Relaxed structures: Sc2Te3

In Sc2Te3, every Sc atom was replaced by Y, In or La. Each began in the structure of Sc2Te3, and the atoms and the lattice relaxed within its symmetry.

Sc2Te3 (R-3c), relaxed in r2SCAN+D3(BJ):
{"group": "R-3c", "cell": {"a": 7.217, "c": 19.898}, "sites": [["Sc", "12c", 0, 0, 0.1606], ["Te", "18e", 0, 0.322, 0.25]]}

Y2Te3 (R-3c), relaxed in r2SCAN:
{"group": "R-3c", "cell": {"a": 7.685, "c": 21.054}, "sites": [["Te", "18e", 0, 0.3128, 0.25], ["Y", "12c", 0, 0, 0.1564]]}

Y2Te3 (R-3c), relaxed in PBEsol:
{"group": "R-3c", "cell": {"a": 7.569, "c": 20.827}, "sites": [["Te", "18e", 0, 0.3156, 0.75], ["Y", "12c", 0, 0, 0.1577]]}

In2Te3 (R-3c), relaxed in r2SCAN:
{"group": "R-3c", "cell": {"a": 7.494, "c": 20.223}, "sites": [["In", "12c", 0, 0, 0.1464], ["Te", "18e", 0, 0.2992, 0.75]]}

In2Te3 (R-3c), relaxed in PBEsol:
{"group": "R-3c", "cell": {"a": 7.439, "c": 19.989}, "sites": [["In", "12c", 0, 0, 0.1441], ["Te", "18e", 0, 0.2947, 0.25]]}

La2Te3 (R-3c), relaxed in PBEsol:
{"group": "R-3c", "cell": {"a": 8.069, "c": 21.185}, "sites": [["La", "12c", 0, 0, 0.1496], ["Te", "18e", 0, 0.2989, 0.25]]}

La2Te3 (R-3c), relaxed in r2SCAN+D3(BJ):
{"group": "R-3c", "cell": {"a": 8.117, "c": 21.558}, "sites": [["La", "12c", 0, 0, 0.1504], ["Te", "18e", 0, 0.3015, 0.25]]}

In2Te3 (R-3c), held on the lattice of Sc2Te3, relaxed in r2SCAN:
{"group": "R-3c", "cell": {"a": 7.27, "c": 20.004}, "sites": [["In", "12c", 0, 0, 0.1479], ["Te", "18e", 0, 0.3016, 0.75]]}

In2Te3 (R-3c), held on the lattice of Sc2Te3, relaxed in PBEsol:
{"group": "R-3c", "cell": {"a": 7.145, "c": 19.789}, "sites": [["In", "12c", 0, 0, 0.1462], ["Te", "18e", 0, 0.2978, 0.75]]}
